Relaxed structures: PbWO4

Films of PbWO4 with (001) faces were cut to different thicknesses. Each has the bulk's composition, and bare surfaces. The in-plane lattice was held at the bulk's, and all atoms relaxed.

PbWO4 (I41/a), relaxed in PBE:
{"group": "I4_1/a", "origin": 2, "cell": {"a": 5.539, "c": 12.268}, "sites": [["O", "16f", 0.1376, 0.4832, 0.7061], ["Pb", "4a", 0, 0.25, 0.125], ["W", "4b", 0, 0.25, 0.625]]}

The (001) surface of PbWO4 (I41/a), 6.1 Å film, relaxed in PBE:
12
Lattice="5.5385 0 0 0 5.5385 0 0 0 18.0571" pbc="T T F"
O 3.917 1.952 6.635
O 1.621 3.587 6.635
Pb 0 0 7.62
W 2.769 2.769 7.683
O 1.843 1.437 8.59
O 3.695 4.102 8.59
O 4.612 1.437 9.467
O 0.926 4.102 9.467
Pb 2.769 0 10.438
W 0 2.769 10.374
O 1.148 1.952 11.422
O 4.39 3.587 11.422

The (001) surface of PbWO4 (I41/a), 9.2 Å film, relaxed in PBE:
18
Lattice="5.5385 0 0 0 5.5385 0 0 0 21.1241" pbc="T T F"
O 3.949 1.928 6.598
O 1.589 3.61 6.598
Pb 0 0 7.623
W 2.769 2.769 7.61
O 1.889 1.465 8.559
O 3.65 4.074 8.559
O 4.768 1.472 9.574
O 0.77 4.066 9.574
Pb 2.769 0 10.562
W 0 2.769 10.562
O 1.297 1.999 11.55
O 4.241 3.539 11.55
O 4.234 0.88 12.565
O 1.304 4.658 12.565
W 0 0 13.514
Pb 2.769 2.769 13.501
O 0.841 1.18 14.526
O 4.697 4.359 14.526

The (001) surface of PbWO4 (I41/a), 12.3 Å film, relaxed in PBE:
24
Lattice="5.5385 0 0 0 5.5385 0 0 0 24.1911" pbc="T T F"
O 3.928 1.927 6.609
O 1.61 3.612 6.609
Pb 0 0 7.615
W 2.769 2.769 7.635
O 1.863 1.471 8.582
O 3.676 4.067 8.582
O 4.722 1.428 9.515
O 0.816 4.111 9.515
W 0 2.769 10.446
Pb 2.769 0 10.521
O 1.254 2.044 11.483
O 4.285 3.494 11.483
O 4.285 0.725 12.708
O 1.254 4.813 12.708
W 0 0 13.745
Pb 2.769 2.769 13.67
O 0.816 1.342 14.677
O 4.722 4.197 14.677
O 3.676 1.298 15.609
O 1.863 4.24 15.609
W 2.769 0 16.556
Pb 0 2.769 16.576
O 1.61 0.842 17.582
O 3.928 4.696 17.582
